Relaxed structures: H2NiO2

One point defect at a time was put into H2NiO2: H vacancy; O vacancy. The perfect cell has 45 atoms. Its lattice was held, and the atoms relaxed.

A neutral H vacancy in H2NiO2 (P-3m1), 45-atom cell, spin-polarized, relaxed in r2SCAN+rVV10 (VASP):
{"group": "R3m", "cell": {"a": 9.34, "c": 13.287}, "sites": [["H", "3a", 0, 0, 0.0702], ["H", "3a", 0, 0, 0.7414], ["H", "9b", 0.1671, 0.0835, 0.3679], ["H", "9b", 0.2172, 0.4344, 0.7013], ["H", "9b", 0.2205, 0.441, 0.3722], ["H", "18c", 0.0198, 0.3418, 0.0752], ["Ni", "9b", 0.1078, 0.2155, 0.5552], ["Ni", "9b", 0.1095, 0.5548, 0.5552], ["Ni", "9b", 0.1106, 0.2212, 0.2217], ["O", "3a", 0, 0, 0.1431], ["O", "3a", 0, 0, 0.4833], ["O", "3a", 0, 0, 0.8143], ["O", "9b", 0.2158, 0.1079, 0.3004], ["O", "9b", 0.2198, 0.4396, 0.6283], ["O", "9b", 0.2217, 0.4434, 0.2993], ["O", "18c", 0.0023, 0.3356, 0.1475]]}

A neutral H vacancy in H2NiO2 (P-3m1), 45-atom cell, spin-polarized, relaxed in rev-vdW-DF2 (VASP):
{"group": "R3m", "cell": {"a": 9.429, "c": 13.334}, "sites": [["H", "3a", 0, 0, 0.0711], ["H", "3a", 0, 0, 0.7413], ["H", "9b", 0.1674, 0.0837, 0.368], ["H", "9b", 0.2181, 0.4363, 0.7007], ["H", "9b", 0.2206, 0.4412, 0.3716], ["H", "18c", 0.0186, 0.3407, 0.0757], ["Ni", "9b", 0.1076, 0.2151, 0.555], ["Ni", "9b", 0.11, 0.555, 0.5551], ["Ni", "9b", 0.1105, 0.2211, 0.2219], ["O", "3a", 0, 0, 0.1446], ["O", "3a", 0, 0, 0.4839], ["O", "3a", 0, 0, 0.8149], ["O", "9b", 0.2149, 0.1074, 0.2996], ["O", "9b", 0.2202, 0.4403, 0.6272], ["O", "9b", 0.2217, 0.4434, 0.298], ["O", "18c", 0.0024, 0.3352, 0.1486]]}

A neutral O vacancy in H2NiO2 (P-3m1), 45-atom cell, spin-polarized, relaxed in r2SCAN+rVV10 (VASP):
{"group": "R3m", "cell": {"a": 9.34, "c": 13.287}, "sites": [["H", "3a", 0, 0, 0.0682], ["H", "3a", 0, 0, 0.4863], ["H", "3a", 0, 0, 0.7395], ["H", "9b", 0.189, 0.0945, 0.3669], ["H", "9b", 0.2194, 0.4389, 0.7011], ["H", "9b", 0.2217, 0.4433, 0.3707], ["H", "18c", 0.0119, 0.3384, 0.0725], ["Ni", "9b", 0.1073, 0.2146, 0.5548], ["Ni", "9b", 0.1103, 0.5551, 0.5539], ["Ni", "9b", 0.1106, 0.2213, 0.2192], ["O", "3a", 0, 0, 0.1411], ["O", "3a", 0, 0, 0.8124], ["O", "9b", 0.2182, 0.1091, 0.296], ["O", "9b", 0.2206, 0.4411, 0.6281], ["O", "9b", 0.222, 0.444, 0.2977], ["O", "18c", 0.0003, 0.3303, 0.4786]]}

A neutral O vacancy in H2NiO2 (P-3m1), 45-atom cell, spin-polarized, relaxed in rev-vdW-DF2 (VASP):
{"group": "R3m", "cell": {"a": 9.429, "c": 13.334}, "sites": [["H", "3a", 0, 0, 0.0688], ["H", "3a", 0, 0, 0.4863], ["H", "3a", 0, 0, 0.7401], ["H", "9b", 0.1878, 0.0939, 0.3666], ["H", "9b", 0.2191, 0.4381, 0.7004], ["H", "9b", 0.2219, 0.4437, 0.3702], ["H", "18c", 0.0122, 0.3383, 0.0731], ["Ni", "9b", 0.1065, 0.2131, 0.5547], ["Ni", "9b", 0.1102, 0.5551, 0.554], ["Ni", "9b", 0.1106, 0.2213, 0.2192], ["O", "3a", 0, 0, 0.1423], ["O", "3a", 0, 0, 0.8136], ["O", "9b", 0.2176, 0.1088, 0.2952], ["O", "9b", 0.2205, 0.441, 0.6269], ["O", "9b", 0.2221, 0.4442, 0.2966], ["O", "18c", 0, 0.3302, 0.4797]]}
